Crystal record: K3AuSi3Ge (Pmn21)

This crystal was modelled from K3AuGe4 (Pmmn) by replacing 75% of the Ge by Si in an ordered pattern.

r2SCAN: meta-GGA DFT (VASP), gave the structure
HSE06@PBE: hybrid DFT (GPAW), at the r2SCAN geometry
PBEsol: plane-wave DFT (VASP), relaxed for itself
PET-MAD-S 1.6: machine-learned potential, relaxed for itself

Computing times, on virtual CPUs of a shared Intel Xeon server
Method | k-points | One run
r2SCAN (VASP) | 4×2×4 | not given
r2SCAN (GPAW) | 4×2×4 | 20 min on 8 CPUs
PBEsol (VASP) | 4×2×4 | not given
mBJ (VASP) | 4×2×4 | not given
HSE06@PBE (GPAW) | 2×1×2 | 64 s on 4 CPUs
PET-MAD-S 1.6 | n/a | under 1 s on 1 CPU
One run is the wall time to compute the 16-atom cell from scratch, at fixed geometry with those k-points, plus any analysis of its bands, orbitals and charges, which differs between methods.

Property | Method and value
Band gap (eV) | r2SCAN gives 1.00, HSE06@PBE gives 1.26, PBEsol gives 0.76
Formation energy (eV/atom) | r2SCAN gives −0.231, PBEsol gives −0.180, PET-MAD-S 1.6 gives −0.213
Volume per atom (Å³) | r2SCAN gives 29.50, PBEsol gives 28.80, PET-MAD-S 1.6 gives 29.39
Bulk modulus (GPa) | PET-MAD-S 1.6 gives 24
Harmonic-mean electron mass (m_e) | PBEsol gives 0.628
Harmonic-mean hole mass (m_e) | PBEsol gives 0.47

In r2SCAN the gap is indirect; the valence edge is mainly Au d and Si p; the conduction edge is mainly Au p and Si p.

At 0 K, PET-MAD-S 1.6 finds a vibration that is very soft or unstable. Its r2SCAN energy of mixing from K3AuGe4 and K3AuSi4 in the Pmmn structure is +3 meV/atom.

Orthorhombic, Pmn21 (No. 31), with a = 11.889 Å, b = 5.949 Å, c = 6.674 Å
K 2a (0, 0.574, 0.007), 4b (0.2340, 0.166, 0.994)
Si 2a (0, 0.055, 0.689), 4b (0.1085, 0.323, 0.505)
Ge 2a (0, 0.060, 0.294)
Au 2a (0, 0.684, 0.512)